Relaxed structures: HfAu4Zn

In HfAu4Zn, a fraction x of the Hf atoms was replaced by Sc. Every composition used one cell of 12 atoms with 2 of these sites, and the atoms and the lattice relaxed.

HfAu4Zn (P-1), relaxed in r2SCAN (our DFT code):
{"group": "P-1", "cell": {"a": 3.531, "b": 4.998, "c": 6.727, "alpha": 71.86, "beta": 89.95, "gamma": 69.33}, "sites": [["Au", "2i", 0.3308, 0.3386, 0.1725], ["Au", "2i", 0.3476, 0.3047, 0.6604], ["Hf", "1a", 0, 0, 0], ["Zn", "1b", 0, 0, 0.5]]}

HfAu4Zn (P-1), relaxed in PBEsol (our DFT code):
{"group": "P-1", "cell": {"a": 3.506, "b": 4.972, "c": 6.651, "alpha": 71.89, "beta": 89.95, "gamma": 69.36}, "sites": [["Au", "2i", 0.3298, 0.3406, 0.1729], ["Au", "2i", 0.3478, 0.3044, 0.6596], ["Hf", "1a", 0, 0, 0], ["Zn", "1b", 0, 0, 0.5]]}

HfAu4Zn (P-1), relaxed in optPBE-vdW (VASP):
{"group": "P-1", "cell": {"a": 3.586, "b": 5.044, "c": 6.829, "alpha": 71.95, "beta": 89.93, "gamma": 69.21}, "sites": [["Au", "2i", 0.3319, 0.3364, 0.1704], ["Au", "2i", 0.3466, 0.3066, 0.6636], ["Hf", "1a", 0, 0, 0], ["Zn", "1b", 0, 0, 0.5]]}

HfAu4Zn (P-1), relaxed in HSE06 (our DFT code):
{"group": "P-1", "cell": {"a": 3.535, "b": 5.013, "c": 6.738, "alpha": 71.75, "beta": 89.95, "gamma": 69.37}, "sites": [["Au", "2i", 0.3309, 0.3385, 0.172], ["Au", "2i", 0.3469, 0.3064, 0.6613], ["Hf", "1a", 0, 0, 0], ["Zn", "1b", 0, 0, 0.5]]}

HfAu4Zn (P-1), relaxed in HSE03 (our DFT code):
{"group": "P-1", "cell": {"a": 3.54, "b": 5.013, "c": 6.752, "alpha": 71.73, "beta": 89.95, "gamma": 69.34}, "sites": [["Au", "2i", 0.3311, 0.3382, 0.1719], ["Au", "2i", 0.3466, 0.3069, 0.6614], ["Hf", "1a", 0, 0, 0], ["Zn", "1b", 0, 0, 0.5]]}

HfScAu8Zn2 (P-1), relaxed in PBEsol (our DFT code):
{"group": "P-1", "cell": {"a": 4.968, "b": 6.913, "c": 7.074, "alpha": 64.26, "beta": 70.0, "gamma": 75.51}, "sites": [["Au", "2i", 0.0903, 0.8269, 0.4229], ["Au", "2i", 0.195, 0.6567, 0.8439], ["Au", "2i", 0.3105, 0.3382, 0.6556], ["Au", "2i", 0.4063, 0.1741, 0.0796], ["Hf", "1f", 0.5, 0, 0.5], ["Sc", "1a", 0, 0, 0], ["Zn", "2i", 0.2473, 0.5036, 0.25]]}

HfScAu8Zn2 (P-1), relaxed in optPBE-vdW (VASP):
{"group": "P-1", "cell": {"a": 5.053, "b": 7.088, "c": 7.213, "alpha": 64.49, "beta": 70.22, "gamma": 75.84}, "sites": [["Au", "2i", 0.0866, 0.8292, 0.4215], ["Au", "2i", 0.1941, 0.6596, 0.8414], ["Au", "2i", 0.3138, 0.3339, 0.6569], ["Au", "2i", 0.4093, 0.1722, 0.0819], ["Hf", "1f", 0.5, 0, 0.5], ["Sc", "1a", 0, 0, 0], ["Zn", "2i", 0.2462, 0.5048, 0.2498]]}

HfScAu8Zn2 (P-1), relaxed in HSE06 (our DFT code):
{"group": "P-1", "cell": {"a": 5.01, "b": 6.995, "c": 7.133, "alpha": 64.55, "beta": 69.98, "gamma": 75.78}, "sites": [["Au", "2i", 0.0882, 0.8284, 0.4215], ["Au", "2i", 0.1928, 0.658, 0.8421], ["Au", "2i", 0.3135, 0.3363, 0.6564], ["Au", "2i", 0.4089, 0.174, 0.0804], ["Hf", "1f", 0.5, 0, 0.5], ["Sc", "1a", 0, 0, 0], ["Zn", "2i", 0.2462, 0.5036, 0.2505]]}

HfScAu8Zn2 (P-1), relaxed in HSE03 (our DFT code):
{"group": "P-1", "cell": {"a": 5.012, "b": 7.002, "c": 7.139, "alpha": 64.58, "beta": 70.03, "gamma": 75.85}, "sites": [["Au", "2i", 0.0881, 0.8284, 0.4215], ["Au", "2i", 0.1926, 0.658, 0.842], ["Au", "2i", 0.3138, 0.3361, 0.6566], ["Au", "2i", 0.409, 0.174, 0.0804], ["Hf", "1f", 0.5, 0, 0.5], ["Sc", "1a", 0, 0, 0], ["Zn", "2i", 0.2463, 0.5035, 0.2504]]}

ScAu4Zn (P-1), relaxed in r2SCAN (our DFT code):
{"group": "P-1", "cell": {"a": 3.582, "b": 5.008, "c": 6.591, "alpha": 72.73, "beta": 89.95, "gamma": 69.06}, "sites": [["Au", "2i", 0.3294, 0.3411, 0.1755], ["Au", "2i", 0.3506, 0.2998, 0.6584], ["Sc", "1a", 0, 0, 0], ["Zn", "1b", 0, 0, 0.5]]}

ScAu4Zn (P-1), relaxed in PBEsol (our DFT code):
{"group": "P-1", "cell": {"a": 3.591, "b": 4.977, "c": 6.428, "alpha": 73.05, "beta": 89.96, "gamma": 68.87}, "sites": [["Au", "2i", 0.3291, 0.3415, 0.1749], ["Au", "2i", 0.3494, 0.3017, 0.6586], ["Sc", "1a", 0, 0, 0], ["Zn", "1b", 0, 0, 0.5]]}

ScAu4Zn (P-1), relaxed in optPBE-vdW (VASP):
{"group": "P-1", "cell": {"a": 3.645, "b": 5.069, "c": 6.668, "alpha": 72.76, "beta": 89.96, "gamma": 68.94}, "sites": [["Au", "2i", 0.3304, 0.3393, 0.1732], ["Au", "2i", 0.3498, 0.3012, 0.6615], ["Sc", "1a", 0, 0, 0], ["Zn", "1b", 0, 0, 0.5]]}

ScAu4Zn (P-1), relaxed in HSE06 (our DFT code):
{"group": "P-1", "cell": {"a": 3.582, "b": 5.024, "c": 6.614, "alpha": 107.35, "beta": 90.05, "gamma": 110.88}, "sites": [["Au", "2i", 0.3305, 0.6605, 0.1748], ["Au", "2i", 0.3479, 0.6971, 0.6593], ["Sc", "1a", 0, 0, 0], ["Zn", "1b", 0, 0, 0.5]]}

ScAu4Zn (P-1), relaxed in HSE03 (our DFT code):
{"group": "P-1", "cell": {"a": 3.586, "b": 5.025, "c": 6.627, "alpha": 107.41, "beta": 90.05, "gamma": 110.9}, "sites": [["Au", "2i", 0.3306, 0.6606, 0.1748], ["Au", "2i", 0.3478, 0.6967, 0.6594], ["Sc", "1a", 0, 0, 0], ["Zn", "1b", 0, 0, 0.5]]}
